Relaxed structures: NbMnC

In NbMnC, every Nb atom was replaced by V, Zr, Hf or Ta. Each began in the structure of NbMnC, and the atoms and the lattice relaxed within its symmetry.

HfMnC (I-4m2), held on the lattice of NbMnC, relaxed in PBEsol (GPAW):
{"group": "I-4m2", "cell": {"a": 4.229, "c": 8.067}, "sites": [["C", "2b", 0, 0, 0.5], ["C", "2d", 0, 0.5, 0.75], ["Hf", "4e", 0, 0, 0.2331], ["Mn", "4f", 0, 0.5, 0.5119]]}
